Relaxed structures: Au2In2SnBi

One point defect at a time was put into Au2In2SnBi: Bi-on-In antisite (4-fold site); In-on-Au antisite (next to 1 Bi, 6 In and 1 Sn); Sn-on-Bi antisite. The perfect cell has 24 atoms. Its lattice was held, and the atoms relaxed.

A neutral Bi-on-In antisite (4-fold site) in Au2In2SnBi (R3m), 24-atom cell, relaxed in r2SCAN:
{"group": "R3m", "cell": {"a": 9.291, "c": 24.521}, "sites": [["Au", "3a", 0, 0, 0.0009], ["Au", "3a", 0, 0, 0.4949], ["Au", "9b", 0.0118, 0.5059, 0.4972], ["Au", "9b", 0.1672, 0.3344, 0.3416], ["Bi", "3a", 0, 0, 0.1233], ["Bi", "3a", 0, 0, 0.6181], ["Bi", "9b", 0.169, 0.3379, 0.9521], ["In", "3a", 0, 0, 0.8755], ["In", "9b", 0.0002, 0.5001, 0.1251], ["In", "9b", 0.1679, 0.3359, 0.2072], ["Sn", "3a", 0, 0, 0.3799], ["Sn", "9b", 0.0022, 0.5011, 0.3792]]}

A neutral Bi-on-In antisite (4-fold site) in Au2In2SnBi (R3m), 24-atom cell, relaxed in PBEsol:
{"group": "R3m", "cell": {"a": 9.263, "c": 24.156}, "sites": [["Au", "3a", 0, 0, 0.5042], ["Au", "3a", 0, 0, 0.9994], ["Au", "9b", 0.0012, 0.5006, 0.9934], ["Au", "9b", 0.1719, 0.3439, 0.8356], ["Bi", "3a", 0, 0, 0.3806], ["Bi", "3a", 0, 0, 0.8762], ["Bi", "9b", 0.0037, 0.5018, 0.3801], ["In", "3a", 0, 0, 0.125], ["In", "9b", 0.0021, 0.5011, 0.1261], ["In", "9b", 0.1669, 0.3338, 0.2082], ["Sn", "3a", 0, 0, 0.6207], ["Sn", "9b", 0.1678, 0.3355, 0.9545]]}

A neutral In-on-Au antisite (next to 1 Bi, 6 In and 1 Sn) in Au2In2SnBi (R3m), 24-atom cell, relaxed in r2SCAN:
{"group": "R3m", "cell": {"a": 9.291, "c": 24.521}, "sites": [["Au", "3a", 0, 0, 0.5101], ["Au", "9b", 0.0012, 0.5006, 0.5066], ["Au", "9b", 0.167, 0.334, 0.3287], ["Bi", "3a", 0, 0, 0.1223], ["Bi", "9b", 0.0062, 0.5031, 0.1186], ["In", "3a", 0, 0, 0.3714], ["In", "3a", 0, 0, 0.6257], ["In", "3a", 0, 0, 0.9979], ["In", "9b", 0.0131, 0.5065, 0.3757], ["In", "9b", 0.1717, 0.3433, 0.9564], ["Sn", "3a", 0, 0, 0.8756], ["Sn", "9b", 0.1671, 0.3343, 0.213]]}

A neutral In-on-Au antisite (next to 1 Bi, 6 In and 1 Sn) in Au2In2SnBi (R3m), 24-atom cell, relaxed in PBEsol:
{"group": "R3m", "cell": {"a": 9.263, "c": 24.156}, "sites": [["Au", "3a", 0, 0, 0.4915], ["Au", "9b", 0.0005, 0.5002, 0.0037], ["Au", "9b", 0.1671, 0.3342, 0.828], ["Bi", "3a", 0, 0, 0.8772], ["Bi", "9b", 0.1695, 0.339, 0.2137], ["In", "3a", 0, 0, 0.0026], ["In", "3a", 0, 0, 0.3743], ["In", "3a", 0, 0, 0.6276], ["In", "9b", 0.0107, 0.5053, 0.3768], ["In", "9b", 0.1726, 0.3453, 0.9577], ["Sn", "3a", 0, 0, 0.1251], ["Sn", "9b", 0.0008, 0.5004, 0.1206]]}

A neutral Sn-on-Bi antisite in Au2In2SnBi (R3m), 24-atom cell, relaxed in r2SCAN (doubtful: the result may have an error that comes from the set-up or the analysis):
{"group": "R3m", "cell": {"a": 9.291, "c": 24.521}, "sites": [["Au", "3a", 0, 0, 0.0012], ["Au", "3a", 0, 0, 0.5107], ["Au", "9b", 0.0022, 0.5011, 0.9952], ["Au", "9b", 0.1703, 0.3407, 0.8377], ["Bi", "9b", 0.0045, 0.5022, 0.1182], ["In", "3a", 0, 0, 0.3706], ["In", "3a", 0, 0, 0.6271], ["In", "9b", 0.0003, 0.5001, 0.3747], ["In", "9b", 0.0064, 0.5032, 0.624], ["Sn", "3a", 0, 0, 0.1209], ["Sn", "3a", 0, 0, 0.8801], ["Sn", "9b", 0.0016, 0.5008, 0.8801]]}

A neutral Sn-on-Bi antisite in Au2In2SnBi (R3m), 24-atom cell, relaxed in PBEsol (doubtful: the result may have an error that comes from the set-up or the analysis):
{"group": "R3m", "cell": {"a": 9.263, "c": 24.156}, "sites": [["Au", "3a", 0, 0, 0.4914], ["Au", "3a", 0, 0, 0.9995], ["Au", "9b", 0.0072, 0.5036, 0.4963], ["Au", "9b", 0.1677, 0.3353, 0.3374], ["Bi", "9b", 0.1681, 0.3363, 0.2139], ["In", "3a", 0, 0, 0.3732], ["In", "3a", 0, 0, 0.6285], ["In", "9b", 0.0004, 0.5002, 0.6256], ["In", "9b", 0.1691, 0.3382, 0.709], ["Sn", "3a", 0, 0, 0.1205], ["Sn", "3a", 0, 0, 0.8792], ["Sn", "9b", 0.1674, 0.3347, 0.4537]]}
